Relaxed structures: Ga2AlNP2

Biaxial strain was applied to Ga2AlNP2 in the (001) plane. Positive strain is tensile. Indices refer to the conventional cell of the ordered crystal (Imm2). On the tetragonal axes of the simpler crystal in which Al and Ga aren't told apart, (001) is of the type {001}. The atoms and the rest of the lattice relaxed, so that the only stress is the imposed one.

Ga2AlNP2 (Imm2), relaxed in LDA (VASP):
{"group": "Imm2", "cell": {"a": 3.591, "b": 3.637, "c": 14.917}, "sites": [["Al", "2a", 0, 0, 0.3567], ["Ga", "2a", 0, 0, 0.6674], ["Ga", "2a", 0, 0, 0.9789], ["N", "2b", 0, 0.5, 0.9123], ["P", "2b", 0, 0.5, 0.2611], ["P", "2b", 0, 0.5, 0.5736]]}

Ga2AlNP2 (Imm2), relaxed in N12 (VASP):
{"group": "Imm2", "cell": {"a": 3.588, "b": 3.643, "c": 14.916}, "sites": [["Al", "2b", 0, 0.5, 0.3566], ["Ga", "2b", 0, 0.5, 0.6678], ["Ga", "2b", 0, 0.5, 0.9782], ["N", "2a", 0, 0, 0.9114], ["P", "2a", 0, 0, 0.2624], ["P", "2a", 0, 0, 0.5736]]}

Ga2AlNP2 (Imm2), -1% biaxial strain in the (001) plane, relaxed in r2SCAN (VASP):
{"group": "Imm2", "cell": {"a": 3.577, "b": 3.635, "c": 15.241}, "sites": [["Al", "2b", 0, 0.5, 0.3553], ["Ga", "2b", 0, 0.5, 0.6675], ["Ga", "2b", 0, 0.5, 0.9799], ["N", "2a", 0, 0, 0.9121], ["P", "2a", 0, 0, 0.2611], ["P", "2a", 0, 0, 0.5741]]}

Ga2AlNP2 (Imm2), -1% biaxial strain in the (001) plane, relaxed in PBEsol (Quantum ESPRESSO):
{"group": "Imm2", "cell": {"a": 3.58, "b": 3.628, "c": 15.187}, "sites": [["Al", "2b", 0, 0.5, 0.3559], ["Ga", "2b", 0, 0.5, 0.6675], ["Ga", "2b", 0, 0.5, 0.9794], ["N", "2a", 0, 0, 0.9123], ["P", "2a", 0, 0, 0.2611], ["P", "2a", 0, 0, 0.5739]]}

Ga2AlNP2 (Imm2), -1% biaxial strain in the (001) plane, relaxed in LDA (VASP):
{"group": "Imm2", "cell": {"a": 3.555, "b": 3.6, "c": 15.083}, "sites": [["Al", "2a", 0, 0, 0.3562], ["Ga", "2a", 0, 0, 0.6673], ["Ga", "2a", 0, 0, 0.9794], ["N", "2b", 0, 0.5, 0.9126], ["P", "2b", 0, 0.5, 0.2607], ["P", "2b", 0, 0.5, 0.5738]]}

Ga2AlNP2 (Imm2), -1% biaxial strain in the (001) plane, relaxed in N12 (VASP):
{"group": "Imm2", "cell": {"a": 3.552, "b": 3.607, "c": 15.084}, "sites": [["Al", "2a", 0, 0, 0.3561], ["Ga", "2a", 0, 0, 0.6677], ["Ga", "2a", 0, 0, 0.9787], ["N", "2b", 0, 0.5, 0.9117], ["P", "2b", 0, 0.5, 0.262], ["P", "2b", 0, 0.5, 0.5738]]}

Ga2AlNP2 (Imm2), -2% biaxial strain in the (001) plane, relaxed in r2SCAN (VASP):
{"group": "Imm2", "cell": {"a": 3.541, "b": 3.598, "c": 15.396}, "sites": [["Al", "2a", 0, 0, 0.3549], ["Ga", "2a", 0, 0, 0.6674], ["Ga", "2a", 0, 0, 0.9803], ["N", "2b", 0, 0.5, 0.9123], ["P", "2b", 0, 0.5, 0.2608], ["P", "2b", 0, 0.5, 0.5743]]}

Ga2AlNP2 (Imm2), -2% biaxial strain in the (001) plane, relaxed in PBEsol (Quantum ESPRESSO):
{"group": "Imm2", "cell": {"a": 3.543, "b": 3.591, "c": 15.353}, "sites": [["Al", "2b", 0, 0.5, 0.3555], ["Ga", "2b", 0, 0.5, 0.6674], ["Ga", "2b", 0, 0.5, 0.9798], ["N", "2a", 0, 0, 0.9125], ["P", "2a", 0, 0, 0.2607], ["P", "2a", 0, 0, 0.5741]]}

Ga2AlNP2 (Imm2), -2% biaxial strain in the (001) plane, relaxed in LDA (VASP):
{"group": "Imm2", "cell": {"a": 3.519, "b": 3.564, "c": 15.247}, "sites": [["Al", "2a", 0, 0, 0.3557], ["Ga", "2a", 0, 0, 0.6672], ["Ga", "2a", 0, 0, 0.9798], ["N", "2b", 0, 0.5, 0.9128], ["P", "2b", 0, 0.5, 0.2604], ["P", "2b", 0, 0.5, 0.574]]}

Ga2AlNP2 (Imm2), -2% biaxial strain in the (001) plane, relaxed in N12 (VASP):
{"group": "Imm2", "cell": {"a": 3.516, "b": 3.57, "c": 15.251}, "sites": [["Al", "2a", 0, 0, 0.3556], ["Ga", "2a", 0, 0, 0.6677], ["Ga", "2a", 0, 0, 0.9791], ["N", "2b", 0, 0.5, 0.9119], ["P", "2b", 0, 0.5, 0.2617], ["P", "2b", 0, 0.5, 0.5741]]}

Ga2AlNP2 (Imm2), -3% biaxial strain in the (001) plane, relaxed in r2SCAN (VASP):
{"group": "Imm2", "cell": {"a": 3.505, "b": 3.561, "c": 15.546}, "sites": [["Al", "2b", 0, 0.5, 0.3546], ["Ga", "2b", 0, 0.5, 0.6674], ["Ga", "2b", 0, 0.5, 0.9806], ["N", "2a", 0, 0, 0.9125], ["P", "2a", 0, 0, 0.2605], ["P", "2a", 0, 0, 0.5745]]}

Ga2AlNP2 (Imm2), -3% biaxial strain in the (001) plane, relaxed in PBEsol (Quantum ESPRESSO):
{"group": "Imm2", "cell": {"a": 3.507, "b": 3.554, "c": 15.516}, "sites": [["Al", "2a", 0, 0, 0.355], ["Ga", "2a", 0, 0, 0.6673], ["Ga", "2a", 0, 0, 0.9802], ["N", "2b", 0, 0.5, 0.9128], ["P", "2b", 0, 0.5, 0.2604], ["P", "2b", 0, 0.5, 0.5743]]}

Ga2AlNP2 (Imm2), -3% biaxial strain in the (001) plane, relaxed in LDA (VASP):
{"group": "Imm2", "cell": {"a": 3.484, "b": 3.528, "c": 15.411}, "sites": [["Al", "2a", 0, 0, 0.3553], ["Ga", "2a", 0, 0, 0.6671], ["Ga", "2a", 0, 0, 0.9802], ["N", "2b", 0, 0.5, 0.9131], ["P", "2b", 0, 0.5, 0.2601], ["P", "2b", 0, 0.5, 0.5742]]}

Ga2AlNP2 (Imm2), -3% biaxial strain in the (001) plane, relaxed in N12 (VASP):
{"group": "Imm2", "cell": {"a": 3.481, "b": 3.534, "c": 15.415}, "sites": [["Al", "2a", 0, 0, 0.3551], ["Ga", "2a", 0, 0, 0.6676], ["Ga", "2a", 0, 0, 0.9796], ["N", "2b", 0, 0.5, 0.9121], ["P", "2b", 0, 0.5, 0.2613], ["P", "2b", 0, 0.5, 0.5743]]}

Ga2AlNP2 (Imm2), -3% biaxial strain in the (001) plane, other dimensions held, relaxed in r2SCAN (VASP):
{"group": "Imm2", "cell": {"a": 3.505, "b": 3.561, "c": 15.082}, "sites": [["Al", "2b", 0, 0.5, 0.3557], ["Ga", "2b", 0, 0.5, 0.6674], ["Ga", "2b", 0, 0.5, 0.9794], ["N", "2a", 0, 0, 0.9123], ["P", "2a", 0, 0, 0.2611], ["P", "2a", 0, 0, 0.5741]]}

Ga2AlNP2 (Imm2), -3% biaxial strain in the (001) plane, other dimensions held, relaxed in PBEsol (Quantum ESPRESSO):
{"group": "Imm2", "cell": {"a": 3.507, "b": 3.554, "c": 15.019}, "sites": [["Al", "2b", 0, 0.5, 0.3563], ["Ga", "2b", 0, 0.5, 0.6673], ["Ga", "2b", 0, 0.5, 0.979], ["N", "2a", 0, 0, 0.9125], ["P", "2a", 0, 0, 0.2611], ["P", "2a", 0, 0, 0.5739]]}

Ga2AlNP2 (Imm2), -3% biaxial strain in the (001) plane, other dimensions held, relaxed in LDA (VASP):
{"group": "Imm2", "cell": {"a": 3.484, "b": 3.528, "c": 14.917}, "sites": [["Al", "2b", 0, 0.5, 0.3565], ["Ga", "2b", 0, 0.5, 0.6672], ["Ga", "2b", 0, 0.5, 0.9789], ["N", "2a", 0, 0, 0.9128], ["P", "2a", 0, 0, 0.2608], ["P", "2a", 0, 0, 0.5738]]}

Ga2AlNP2 (Imm2), -3% biaxial strain in the (001) plane, other dimensions held, relaxed in N12 (VASP):
{"group": "Imm2", "cell": {"a": 3.481, "b": 3.534, "c": 14.917}, "sites": [["Al", "2b", 0, 0.5, 0.3566], ["Ga", "2b", 0, 0.5, 0.6676], ["Ga", "2b", 0, 0.5, 0.9781], ["N", "2a", 0, 0, 0.9119], ["P", "2a", 0, 0, 0.2621], ["P", "2a", 0, 0, 0.5737]]}
